Relaxed structures: Ba6NO3F2

In Ba6NO3F2, one Ba atom in 18 (site 2 of 2) was replaced by K, Cs or La. All runs used one cell of 36 atoms, in which the atoms and the lattice relaxed.

Ba6NO3F2 (C2/m), relaxed in HSE06:
{"group": "C2/m", "cell": {"a": 6.829, "b": 11.851, "c": 6.844, "beta": 109.83}, "sites": [["Ba", "4i", 0.2359, 0.5, 0.2467], ["Ba", "8j", 0.2453, 0.3412, 0.7639], ["F", "4h", 0, 0.1695, 0.5], ["N", "2d", 0, 0.5, 0.5], ["O", "2a", 0, 0, 0], ["O", "4g", 0, 0.341, 0]]}

Ba6NO3F2 (C2/m), relaxed in HSE12:
{"group": "C2/m", "cell": {"a": 6.816, "b": 11.827, "c": 6.834, "beta": 109.81}, "sites": [["Ba", "4i", 0.2361, 0.5, 0.2466], ["Ba", "8j", 0.2456, 0.341, 0.7637], ["F", "4h", 0, 0.1694, 0.5], ["N", "2d", 0, 0.5, 0.5], ["O", "2a", 0, 0, 0], ["O", "4g", 0, 0.3407, 0]]}

K substituting for Ba (site 2 of 2) in Ba6NO3F2 (C2/m), 1 in 18, relaxed in r2SCAN:
36
Lattice="1.1042 -5.9321 6.4554 1.1073 5.9151 6.4391 -9.1349 -0.0112 6.4375" pbc="T T T"
Ba 0.092 -0.039 4.835
Ba -3.498 -1.904 4.912
Ba -6.765 -0.003 4.851
Ba -3.496 1.881 4.931
O -5.73 -1.897 6.436
O -2.314 0.002 6.433
O 0.967 -1.871 6.509
O -5.668 1.819 6.461
Ba -7.933 -1.893 7.982
Ba -1.156 -1.9 7.984
Ba -1.112 1.878 7.968
Ba -4.689 -0.027 8.075
N -6.964 0.135 9.521
F -0.066 -3.928 9.677
F -3.457 -2.016 9.711
N -0.044 0.008 9.688
F -3.471 1.982 9.664
F -6.859 3.914 9.657
F -0.032 3.897 9.662
N -3.448 5.884 9.656
K -5.763 -1.988 11.349
Ba -2.263 -0.014 11.317
Ba 1.032 -1.918 11.36
Ba -5.797 1.813 11.357
Ba 1.047 1.878 11.36
O -1.201 -1.904 12.886
O -8.019 1.846 12.877
O -1.194 1.863 12.898
O -8.026 5.884 12.85
O -4.557 0.077 12.981
Ba -6.836 -4.013 14.368
Ba -3.447 -1.898 14.39
Ba -6.976 -0.06 14.435
Ba -0.138 -0.025 14.483
Ba -3.422 1.895 14.45
F -5.773 1.959 16.096

K substituting for Ba (site 2 of 2) in Ba6NO3F2 (C2/m), 1 in 18, relaxed in PBEsol:
36
Lattice="1.0902 -5.877 6.3849 1.0932 5.8606 6.3692 -9.0463 -0.0108 6.3722" pbc="T T T"
Ba -6.704 -0.004 4.798
Ba 0.081 -0.038 4.781
Ba -3.467 -1.886 4.861
Ba -3.464 1.862 4.881
O -5.677 -1.866 6.366
O 0.945 -1.836 6.443
O -2.294 0.005 6.361
O -5.614 1.786 6.395
Ba -7.855 -1.876 7.897
Ba -1.149 -1.881 7.898
Ba -1.101 1.861 7.881
Ba -4.64 -0.028 7.992
N -6.901 0.138 9.414
F -0.072 -3.885 9.572
F -3.423 -2.002 9.611
N -0.046 0.012 9.585
F -3.44 1.97 9.56
F -6.794 3.87 9.557
F -0.036 3.853 9.561
N -3.417 5.827 9.552
K -5.716 -1.965 11.228
Ba 1.013 -1.901 11.239
Ba -2.248 -0.013 11.193
Ba -5.747 1.797 11.239
Ba 1.029 1.858 11.239
O -1.195 -1.873 12.748
O -7.945 1.816 12.74
O -7.949 5.826 12.715
O -4.512 0.082 12.848
O -1.184 1.831 12.76
Ba -6.772 -3.975 14.213
Ba -3.414 -1.878 14.237
Ba -6.909 -0.06 14.288
Ba -0.135 -0.026 14.33
Ba -3.389 1.877 14.295
F -5.725 1.944 15.921

K substituting for Ba (site 2 of 2) in Ba6NO3F2 (C2/m), 1 in 18, relaxed in HSE06:
36
Lattice="1.1034 -5.9359 6.4447 1.1077 5.9196 6.429 -9.1484 -0.0118 6.4298" pbc="T T T"
Ba -6.761 -0.004 4.844
Ba 0.106 -0.042 4.827
Ba -3.514 -1.891 4.911
Ba -3.507 1.869 4.932
O -5.739 -1.891 6.43
O -2.319 0.003 6.426
O 0.962 -1.87 6.504
O -5.676 1.814 6.455
Ba -1.106 1.867 7.95
Ba -7.939 -1.879 7.963
Ba -1.15 -1.889 7.964
Ba -4.712 -0.022 8.062
N -6.976 0.133 9.511
F -6.871 3.918 9.64
F -0.031 3.899 9.646
N -3.455 5.889 9.645
F -0.07 -3.929 9.663
F -3.454 -2.016 9.688
N -0.045 0.009 9.673
F -3.479 1.983 9.653
K -5.778 -1.982 11.332
Ba 1.02 -1.904 11.349
Ba -2.251 -0.012 11.299
Ba -5.817 1.797 11.346
Ba 1.034 1.867 11.347
O -1.209 -1.902 12.867
O -8.032 1.838 12.858
O -1.199 1.862 12.878
O -4.564 0.084 12.965
Ba -6.842 -4.029 14.345
Ba -3.446 -1.882 14.364
Ba -7.003 -0.061 14.417
Ba -3.423 1.885 14.421
Ba -0.158 -0.025 14.461
F -5.79 1.955 16.065
O -6.935 -0.045 19.277

K substituting for Ba (site 2 of 2) in Ba6NO3F2 (C2/m), 1 in 18, relaxed in HSE12:
36
Lattice="1.1016 -5.923 6.4358 1.1059 5.907 6.4203 -9.1301 -0.0118 6.4204" pbc="T T T"
Ba -6.749 -0.003 4.837
Ba 0.105 -0.041 4.82
Ba -3.504 -1.89 4.904
Ba -3.498 1.867 4.924
O -5.728 -1.892 6.421
O -2.314 0.002 6.417
O -5.664 1.815 6.447
O 0.963 -1.872 6.493
Ba -1.106 1.866 7.94
Ba -7.925 -1.877 7.953
Ba -1.149 -1.887 7.955
Ba -4.701 -0.023 8.05
N -6.961 0.131 9.5
F -3.471 1.978 9.639
F -6.857 3.911 9.627
F -0.031 3.892 9.633
N -3.448 5.878 9.631
F -0.069 -3.922 9.65
F -3.446 -2.011 9.674
N -0.045 0.008 9.659
K -5.766 -1.977 11.318
Ba 1.021 -1.903 11.334
Ba -2.248 -0.012 11.284
Ba -5.803 1.796 11.33
Ba 1.034 1.867 11.331
O -1.205 -1.902 12.849
O -8.015 1.839 12.84
O -4.555 0.081 12.945
O -1.197 1.862 12.859
Ba -6.829 -4.017 14.325
Ba -3.441 -1.882 14.344
Ba -6.987 -0.061 14.396
Ba -0.155 -0.025 14.441
Ba -3.418 1.884 14.402
F -5.778 1.948 16.041
O -6.92 -0.044 19.251

Cs substituting for Ba (site 2 of 2) in Ba6NO3F2 (C2/m), 1 in 18, relaxed in r2SCAN:
36
Lattice="1.1169 -5.9739 6.4892 1.1108 5.937 6.4561 -9.1771 -0.0133 6.4586" pbc="T T T"
Ba 0.063 -0.014 4.84
Ba -3.513 -1.917 4.944
Ba -6.781 -0.027 4.882
Ba -3.499 1.869 4.973
O -5.763 -1.928 6.461
O 0.878 -1.854 6.513
O -2.335 0.003 6.464
O 1.109 1.872 6.458
O -5.614 1.711 6.561
Ba -7.99 -1.895 7.995
Ba -1.162 -1.918 8.005
Ba -1.116 1.877 8.003
Ba -4.707 -0.05 8.129
N -7.058 0.18 9.528
F -0.07 -3.946 9.712
F -3.303 -2.047 9.706
N -0.041 0.021 9.733
F -3.484 1.986 9.715
F -6.894 3.943 9.683
F -0.041 3.907 9.692
N -3.455 5.885 9.701
Cs -5.761 -2.064 11.37
Ba 1.034 -1.931 11.4
Ba -2.253 -0.017 11.367
Ba -5.837 1.838 11.407
Ba 1.056 1.868 11.397
O -1.198 -1.917 12.945
O -1.187 1.848 12.952
O -4.542 0.138 13.073
Ba -6.843 -4.054 14.427
Ba -3.436 -1.902 14.473
Ba -7.032 -0.081 14.473
Ba -0.131 -0.036 14.54
Ba -3.427 1.896 14.512
F -5.875 1.834 16.045
O -6.949 -0.072 19.363

Cs substituting for Ba (site 2 of 2) in Ba6NO3F2 (C2/m), 1 in 18, relaxed in PBEsol:
36
Lattice="1.1036 -5.9169 6.4159 1.0958 5.8801 6.3833 -9.0834 -0.0117 6.3897" pbc="T T T"
Ba -6.718 -0.028 4.825
Ba 0.053 -0.012 4.781
Ba -3.481 -1.899 4.89
Ba -3.469 1.851 4.921
O -5.707 -1.899 6.385
O 0.859 -1.816 6.438
O -2.315 0.005 6.39
O 1.095 1.84 6.382
O -5.563 1.678 6.483
Ba -7.907 -1.876 7.907
Ba -1.157 -1.898 7.917
Ba -1.104 1.859 7.912
Ba -4.657 -0.055 8.044
N -6.985 0.177 9.413
F -0.072 -3.9 9.602
F -3.272 -2.033 9.611
N -0.042 0.024 9.626
F -3.452 1.973 9.603
F -6.826 3.896 9.576
F -0.044 3.862 9.585
N -3.424 5.826 9.59
Ba -2.237 -0.014 11.239
Cs -5.713 -2.036 11.256
Ba 1.015 -1.914 11.274
Ba -5.782 1.82 11.283
Ba 1.041 1.85 11.272
O -1.19 -1.885 12.801
O -1.175 1.818 12.811
O -4.495 0.14 12.93
Ba -6.771 -4.013 14.259
Ba -3.402 -1.881 14.31
Ba -6.96 -0.08 14.319
Ba -0.127 -0.036 14.38
Ba -3.392 1.879 14.355
F -5.821 1.826 15.868
O -6.882 -0.072 19.15

Cs substituting for Ba (site 2 of 2) in Ba6NO3F2 (C2/m), 1 in 18, relaxed in HSE06:
36
Lattice="1.117 -5.9798 6.4806 1.1098 5.9404 6.4455 -9.1902 -0.0135 6.452" pbc="T T T"
Ba 0.082 -0.021 4.835
Ba -3.528 -1.905 4.941
Ba -6.779 -0.033 4.873
Ba -3.513 1.857 4.971
O 1.109 1.862 6.446
O -5.772 -1.925 6.451
O 0.879 -1.855 6.513
O -2.336 0.005 6.452
O -5.629 1.706 6.545
Ba -7.965 1.905 7.929
Ba -7.996 -1.881 7.976
Ba -1.159 -1.907 7.989
Ba -1.108 1.864 7.986
Ba -4.73 -0.045 8.112
N -7.062 0.172 9.515
F -0.073 -3.953 9.705
F -3.309 -2.048 9.686
N -0.043 0.019 9.718
F -3.49 1.985 9.704
F -6.908 3.944 9.666
F -0.041 3.909 9.677
N -3.465 5.888 9.689
Ba -2.244 -0.017 11.35
Cs -5.777 -2.058 11.362
Ba 1.021 -1.92 11.393
Ba -5.854 1.821 11.399
Ba 1.041 1.856 11.39
O -1.205 -1.915 12.929
O -1.193 1.844 12.934
O -4.547 0.138 13.055
Ba -3.434 -1.889 14.45
Ba -7.058 -0.078 14.463
Ba -0.153 -0.039 14.521
Ba -3.431 1.884 14.483
F -5.892 1.835 16.023
O -6.965 -0.072 19.339

Cs substituting for Ba (site 2 of 2) in Ba6NO3F2 (C2/m), 1 in 18, relaxed in HSE12:
36
Lattice="1.1147 -5.9659 6.4716 1.1083 5.9271 6.4369 -9.1714 -0.0139 6.4426" pbc="T T T"
Ba 0.081 -0.02 4.829
Ba -3.519 -1.903 4.934
Ba -6.766 -0.031 4.867
Ba -3.504 1.855 4.963
O -5.76 -1.925 6.442
O -2.331 0.004 6.444
O 1.107 1.864 6.437
O 0.881 -1.859 6.503
O -5.616 1.708 6.539
Ba -7.982 -1.88 7.965
Ba -1.158 -1.904 7.979
Ba -1.108 1.863 7.975
Ba -4.718 -0.047 8.102
N -7.047 0.172 9.505
F -0.072 -3.945 9.691
F -3.302 -2.043 9.672
N -0.043 0.018 9.704
F -3.481 1.979 9.69
F -6.893 3.937 9.653
F -0.041 3.902 9.665
N -3.457 5.877 9.676
Cs -5.763 -2.055 11.345
Ba -2.241 -0.018 11.334
Ba 1.022 -1.918 11.377
Ba -5.84 1.82 11.381
Ba 1.042 1.855 11.373
O -1.202 -1.916 12.91
O -1.192 1.844 12.915
O -4.539 0.136 13.036
Ba -6.836 -4.061 14.388
Ba -3.43 -1.888 14.43
Ba -7.041 -0.079 14.441
Ba -0.151 -0.039 14.5
Ba -3.425 1.883 14.464
F -5.878 1.829 16
O -6.95 -0.07 19.312

La substituting for Ba (site 2 of 2) in Ba6NO3F2 (C2/m), 1 in 18, relaxed in r2SCAN:
36
Lattice="1.0989 -5.8929 6.4087 1.0923 5.9071 6.4228 -9.1002 0.0127 6.4145" pbc="T T T"
F -1.134 1.987 3.222
Ba -6.769 0.027 4.818
Ba -3.479 -1.876 4.886
Ba 0.045 0.009 4.864
Ba -3.497 1.918 4.871
O -5.716 -1.859 6.411
O -9.085 0.026 6.446
O -2.317 0.014 6.42
Ba -7.924 -1.893 7.949
Ba -1.117 -1.877 7.94
Ba -7.932 1.92 7.92
Ba -1.134 1.906 7.94
Ba -4.649 0.004 7.977
F -3.57 -1.976 9.64
N -0.049 0.003 9.613
F -3.464 2.008 9.611
F -6.855 3.905 9.631
F -0.056 3.931 9.635
F -6.808 -3.789 9.702
N -6.71 -0.229 9.84
Ba -2.259 0.007 11.23
Ba 1.017 -1.877 11.312
La -5.823 -1.792 11.327
Ba -5.772 1.921 11.313
Ba 1.003 1.905 11.311
O -4.695 -3.877 12.741
O -7.791 -1.878 12.746
O -4.711 -0.151 12.685
O -1.211 -1.867 12.824
O -7.985 1.923 12.841
O -1.226 1.902 12.824
Ba -3.428 -1.893 14.343
Ba -3.432 1.902 14.347
Ba -0.161 0.026 14.411
Ba -6.936 0.051 14.446
N -2.382 0.04 16.013

La substituting for Ba (site 2 of 2) in Ba6NO3F2 (C2/m), 1 in 18, relaxed in PBEsol:
36
Lattice="1.0845 -5.8299 6.3369 1.0803 5.8444 6.351 -9.0029 0.011 6.3449" pbc="T T T"
F -1.123 1.97 3.187
Ba -3.443 -1.856 4.835
Ba -6.703 0.024 4.763
Ba 0.045 0.007 4.806
Ba -3.458 1.898 4.818
O -5.656 -1.829 6.342
O -8.99 0.025 6.373
O -2.293 0.013 6.35
Ba -1.103 -1.857 7.848
Ba -7.85 1.898 7.837
Ba -1.122 1.886 7.849
Ba -7.838 -1.872 7.865
Ba -4.602 0.007 7.893
F -3.534 -1.959 9.526
N -0.052 0.002 9.505
F -3.425 1.989 9.505
F -6.782 3.857 9.526
F -0.058 3.885 9.528
F -6.735 -3.745 9.595
N -6.644 -0.219 9.729
Ba -2.242 0.007 11.104
Ba 1.003 -1.858 11.188
La -5.754 -1.792 11.207
Ba -5.712 1.896 11.186
Ba 0.987 1.886 11.185
O -4.665 -0.155 12.546
O -4.658 -3.828 12.588
O -7.707 -1.853 12.609
O -1.2 -1.838 12.682
O -7.899 1.89 12.7
O -1.216 1.871 12.681
Ba -3.391 -1.874 14.187
Ba -3.399 1.88 14.183
Ba -6.855 0.05 14.287
Ba -0.156 0.025 14.254
N -2.358 0.041 15.837

La substituting for Ba (site 2 of 2) in Ba6NO3F2 (C2/m), 1 in 18, relaxed in HSE06:
36
Lattice="1.0981 -5.8922 6.3973 1.0917 5.9092 6.414 -9.1054 0.014 6.4063" pbc="T T T"
F -1.134 1.987 3.215
Ba -6.757 0.031 4.815
Ba -3.487 -1.864 4.888
Ba 0.054 0.009 4.857
Ba -3.505 1.908 4.871
O -5.717 -1.856 6.404
O -9.09 0.024 6.435
O -2.322 0.017 6.409
Ba -7.919 -1.883 7.935
Ba -1.112 -1.864 7.922
Ba -7.928 1.911 7.901
Ba -1.129 1.893 7.921
Ba -4.661 0.001 7.972
F -3.582 -1.975 9.634
N -0.055 0.007 9.602
F -3.466 2.012 9.599
F -6.86 3.909 9.62
F -0.059 3.932 9.618
F -6.809 -3.782 9.694
N -6.72 -0.22 9.822
Ba -2.25 0.008 11.213
Ba 1.007 -1.866 11.297
La -5.837 -1.778 11.317
Ba -5.785 1.914 11.304
Ba 0.995 1.896 11.296
O -4.699 -3.872 12.72
O -7.79 -1.874 12.72
O -4.721 -0.155 12.661
O -1.214 -1.864 12.805
O -7.994 1.928 12.821
O -1.228 1.902 12.803
Ba -3.426 -1.88 14.316
Ba -3.424 1.898 14.325
Ba -0.174 0.03 14.387
Ba -6.958 0.051 14.42
N -2.383 0.044 15.989

La substituting for Ba (site 2 of 2) in Ba6NO3F2 (C2/m), 1 in 18, relaxed in HSE12:
36
Lattice="1.0967 -5.8804 6.3876 1.09 5.898 6.405 -9.0882 0.0146 6.3962" pbc="T T T"
F -1.132 1.983 3.21
Ba -6.746 0.031 4.808
Ba -3.477 -1.862 4.879
Ba 0.052 0.009 4.85
Ba -3.497 1.908 4.862
O -5.706 -1.856 6.393
O -9.072 0.023 6.425
O -2.317 0.018 6.398
Ba -7.905 -1.881 7.924
Ba -1.109 -1.863 7.91
Ba -7.914 1.908 7.893
Ba -1.128 1.892 7.91
Ba -4.649 0.002 7.959
F -3.579 -1.969 9.623
N -0.054 0.008 9.588
F -3.458 2.007 9.585
F -6.847 3.904 9.606
F -0.059 3.925 9.604
F -6.794 -3.773 9.681
N -6.707 -0.218 9.804
Ba -2.247 0.009 11.196
Ba 1.007 -1.864 11.279
La -5.824 -1.776 11.299
Ba -5.772 1.913 11.286
Ba 0.997 1.895 11.28
O -4.709 -0.151 12.644
O -4.69 -3.858 12.697
O -7.777 -1.872 12.702
O -1.211 -1.864 12.786
O -7.979 1.927 12.801
O -1.225 1.902 12.784
Ba -3.42 -1.877 14.295
Ba -3.42 1.896 14.303
Ba -0.171 0.031 14.366
Ba -6.943 0.052 14.398
N -2.377 0.043 15.966
